Crystal record: ScBiS3 (P21/m)

The starting structure is a calculated one from the Alexandria database (agm005797149).

Method
The DFT code relaxed the cell in HSE06, with the DFT code's soft PAW datasets, plane waves to 420 eV, Gaussian smearing of 0.02 eV. That geometry also served for r2SCAN+SOC. A copy was also relaxed with r2SCAN and the machine-learned potential PET-OMat-S.

Computing times, on virtual CPUs of a shared AMD EPYC server
Method | k-points | One run
HSE06 | 4×7×3 | 82 s on 2 CPUs
r2SCAN | 4×7×3 | 54 s on 1 CPU
r2SCAN+SOC | 4×7×3 | 64 s on 2 CPUs
HISS+SOC | 2×4×1 | 2 min on 2 CPUs
PET-OMat-S | n/a | under 1 s on 1 CPU
One run is the wall time to compute the 10-atom cell from scratch, at fixed geometry with those k-points, plus any analysis of its bands, orbitals and charges, which differs between methods.

The formation energy's elemental references include the S8 molecule.

Properties
Band gap (eV): HSE06 gives 1.91, r2SCAN gives 1.42, r2SCAN+SOC gives 1.17
Formation energy (eV/atom): HSE06 gives −1.247, r2SCAN gives −1.307, PET-OMat-S gives −1.110
Volume per atom (Å³): HSE06 gives 26.13, r2SCAN gives 25.99, PET-OMat-S gives 26.01
Bulk modulus (GPa): PET-OMat-S gives 32
Harmonic-mean electron mass (m_e): r2SCAN gives 0.699, r2SCAN+SOC gives 0.791
Harmonic-mean hole mass (m_e): r2SCAN gives 0.68, r2SCAN+SOC gives 0.67
Shear modulus (GPa): PET-OMat-S gives 16

In HSE06 the gap is indirect.

Stability
At 0 K, PBEsol in a DFT program finds no imaginary vibration at the zone centre.

Structure
The crystal is monoclinic, P21/m (No. 11), with a = 6.387 Å, b = 3.831 Å, c = 11.078 Å, β = 105.4°. Its sites are S 2e (0.137, 1/4, 0.6370), 2e (0.789, 1/4, 0.0593), 2e (0.341, 1/4, 0.3746); Sc 2e (0.744, 1/4, 0.4849); Bi 2e (0.049, 3/4, 0.1669). Sc has 6 S at 2.54 to 2.63 Å; Bi has 6 S at 2.61 to 3.19 Å.